Relaxed structures: Sc2InAlN4

In Sc2InAlN4, every In atom was replaced by Ga or Y. Each began in the structure of Sc2InAlN4, and the atoms and the lattice relaxed within its symmetry.

Sc2InAlN4 (P4mm), relaxed in HSE06 (VASP):
{"group": "P4mm", "cell": {"a": 3.162, "c": 8.813}, "sites": [["Al", "1b", 0.5, 0.5, 0.7529], ["In", "1a", 0, 0, 0.5064], ["N", "1a", 0, 0, 0.244], ["N", "1a", 0, 0, 0.7537], ["N", "1b", 0.5, 0.5, 0.5194], ["N", "1b", 0.5, 0.5, 0.9889], ["Sc", "1a", 0, 0, 0.9888], ["Sc", "1b", 0.5, 0.5, 0.2458]]}

Sc2InAlN4 (P4mm), relaxed in PBEsol (VASP):
{"group": "P4mm", "cell": {"a": 3.155, "c": 8.813}, "sites": [["Al", "1b", 0.5, 0.5, 0.7537], ["In", "1a", 0, 0, 0.5049], ["N", "1a", 0, 0, 0.2424], ["N", "1a", 0, 0, 0.7544], ["N", "1b", 0.5, 0.5, 0.5196], ["N", "1b", 0.5, 0.5, 0.9904], ["Sc", "1a", 0, 0, 0.99], ["Sc", "1b", 0.5, 0.5, 0.2445]]}

Sc2GaAlN4 (P4mm), unstable to distortion according to a learned potential, relaxed in r2SCAN (VASP):
{"group": "P4mm", "cell": {"a": 3.111, "c": 8.505}, "sites": [["Al", "1b", 0.5, 0.5, 0.7447], ["Ga", "1a", 0, 0, 0.5074], ["N", "1a", 0, 0, 0.257], ["N", "1a", 0, 0, 0.7397], ["N", "1b", 0.5, 0.5, 0.5156], ["N", "1b", 0.5, 0.5, 0.9851], ["Sc", "1a", 0, 0, 0.9891], ["Sc", "1b", 0.5, 0.5, 0.2614]]}

Sc2YAlN4 (P4mm), unstable to distortion according to a learned potential, relaxed in HSE06 (VASP):
{"group": "P4mm", "cell": {"a": 3.218, "c": 9.013}, "sites": [["Al", "1b", 0.5, 0.5, 0.7555], ["N", "1a", 0, 0, 0.2398], ["N", "1a", 0, 0, 0.7609], ["N", "1b", 0.5, 0.5, 0.5292], ["N", "1b", 0.5, 0.5, 0.9887], ["Sc", "1a", 0, 0, 0.9865], ["Sc", "1b", 0.5, 0.5, 0.2305], ["Y", "1a", 0, 0, 0.509]]}

Sc2YAlN4 (P4mm), unstable to distortion according to a learned potential, relaxed in PBEsol (VASP):
{"group": "P4mm", "cell": {"a": 3.202, "c": 9.014}, "sites": [["Al", "1b", 0.5, 0.5, 0.7557], ["N", "1a", 0, 0, 0.2399], ["N", "1a", 0, 0, 0.761], ["N", "1b", 0.5, 0.5, 0.5308], ["N", "1b", 0.5, 0.5, 0.9898], ["Sc", "1a", 0, 0, 0.9869], ["Sc", "1b", 0.5, 0.5, 0.2292], ["Y", "1a", 0, 0, 0.5068]]}

Sc2YAlN4 (P4mm), unstable to distortion according to a learned potential, relaxed in r2SCAN (VASP):
{"group": "P4mm", "cell": {"a": 3.225, "c": 9.06}, "sites": [["Al", "1b", 0.5, 0.5, 0.7554], ["N", "1a", 0, 0, 0.2397], ["N", "1a", 0, 0, 0.7612], ["N", "1b", 0.5, 0.5, 0.5327], ["N", "1b", 0.5, 0.5, 0.9882], ["Sc", "1a", 0, 0, 0.9857], ["Sc", "1b", 0.5, 0.5, 0.2286], ["Y", "1a", 0, 0, 0.5084]]}

Sc2YAlN4 (P4mm), held on the lattice of Sc2InAlN4, relaxed in HSE06 (VASP):
{"group": "P4mm", "cell": {"a": 3.162, "c": 8.814}, "sites": [["Al", "1b", 0.5, 0.5, 0.7553], ["N", "1a", 0, 0, 0.2408], ["N", "1a", 0, 0, 0.7598], ["N", "1b", 0.5, 0.5, 0.5236], ["N", "1b", 0.5, 0.5, 0.9892], ["Sc", "1a", 0, 0, 0.9889], ["Sc", "1b", 0.5, 0.5, 0.2351], ["Y", "1a", 0, 0, 0.5073]]}

Sc2YAlN4 (P4mm), held on the lattice of Sc2InAlN4, relaxed in PBEsol (VASP):
{"group": "P4mm", "cell": {"a": 3.155, "c": 8.813}, "sites": [["Al", "1b", 0.5, 0.5, 0.7557], ["N", "1a", 0, 0, 0.2406], ["N", "1a", 0, 0, 0.7599], ["N", "1b", 0.5, 0.5, 0.5254], ["N", "1b", 0.5, 0.5, 0.9899], ["Sc", "1a", 0, 0, 0.9894], ["Sc", "1b", 0.5, 0.5, 0.2337], ["Y", "1a", 0, 0, 0.5053]]}

Sc2YAlN4 (P4mm), held on the lattice of Sc2InAlN4, relaxed in r2SCAN (VASP):
{"group": "P4mm", "cell": {"a": 3.172, "c": 8.841}, "sites": [["Al", "1b", 0.5, 0.5, 0.7557], ["N", "1a", 0, 0, 0.2405], ["N", "1a", 0, 0, 0.7601], ["N", "1b", 0.5, 0.5, 0.5265], ["N", "1b", 0.5, 0.5, 0.9884], ["Sc", "1a", 0, 0, 0.9885], ["Sc", "1b", 0.5, 0.5, 0.2336], ["Y", "1a", 0, 0, 0.5066]]}
